Eu3Ni6Si2 (Im-3m)

The starting structure is Materials Project mp-1191000.

Method
VASP relaxed the atoms and the lattice in PBE+U, with PBE PAW potentials (Si, Ni_pv, Eu), a 520 eV cutoff, Gaussian smearing of 0.1 eV, U = 6 eV on Eu f and 4×4×4 k-points along the computed cell's own vectors. The spins are collinear and spin–orbit coupling is left out, so no moment has an orbital part. An atom's moment is the part within a sphere round it, so the atoms' moments needn't add up to the cell's. In a test, a search of spin orders like the one below ended with antiparallel spins for three in four known antiferromagnets, and with parallel ones for seven in eight ferromagnets.

Computing times, on virtual CPUs of a shared server
Method | k-points | Work | Runs | Total CPU time
PBE+U (VASP) | 4×4×4 | 1 cell of 22 atoms, relaxed | 5 | 36 h
A total includes any relaxation, mostly from another method's geometry, and further runs for band edges, spin states, other properties or references, whose cells and meshes can differ.

The PBE+U formation energy is against the pure elements, each relaxed by the same method, and has no fitted corrections. In a test on known compounds, such values lay typically 0.05 eV per atom from measured enthalpies, and over 0.18 in one case of ten. It doesn't show whether the crystal is stable against other compounds.

Structure
The crystal is cubic (Im-3m). Its 22-atom cell in extended XYZ format, in Å:
22
Lattice="-4.4906 4.4906 4.4906 4.4906 -4.4906 4.4906 4.4906 4.4906 -4.4906" pbc="T T T"
Si 2.245 2.245 -2.245
Si 2.245 -2.245 2.245
Si -2.245 2.245 2.245
Si 2.245 2.245 2.245
Ni 2.917 2.917 0
Ni -1.574 4.491 1.574
Ni 4.491 -1.574 1.574
Ni -1.574 1.574 4.491
Ni 2.917 0 2.917
Ni 4.491 1.574 -1.574
Ni 1.574 -1.574 4.491
Ni 1.574 4.491 -1.574
Ni 0 2.917 2.917
Ni 1.574 1.574 4.491
Ni 1.574 4.491 1.574
Ni 4.491 1.574 1.574
Eu 0 0 6.415
Eu 0 2.567 0
Eu 2.567 0 0
Eu 0 0 2.567
Eu 0 6.415 0
Eu 6.415 0 0

Spin moments in μB, in the same order of atoms:
PBE+U: 0.00 0.00 0.00 0.00 0.00 0.00 0.00 0.00 0.00 0.00 0.00 0.00 0.00 0.00 0.00 0.00 6.73 6.73 6.73 6.73 6.73 6.73

Results
Property | Method and value
Net spin moment of the 22-atom cell | PBE+U gives 43.55 μB
Formation energy | PBE+U gives −0.321 eV/atom
Volume | PBE+U gives 16.46 Å³ per atom

In PBE+U the state given has parallel spins, and no gap or one of under 0.1 eV. Its spins started with sizes of 1.5 μB on Ni and 7 μB on Eu. The crystal was first relaxed from a start with the spin of Eu opposed to those of the 3d metals, and two other patterns of signs were then tried at that geometry. The first state is the one given. The nearest other had antiparallel spins that cancel, and lay 32 meV per atom of Eu above it. An order that wasn't tried may lie lower. The relaxation kept the symmetry of the atoms and their starting spins. Any distortions of under 0.02 Å were then averaged out.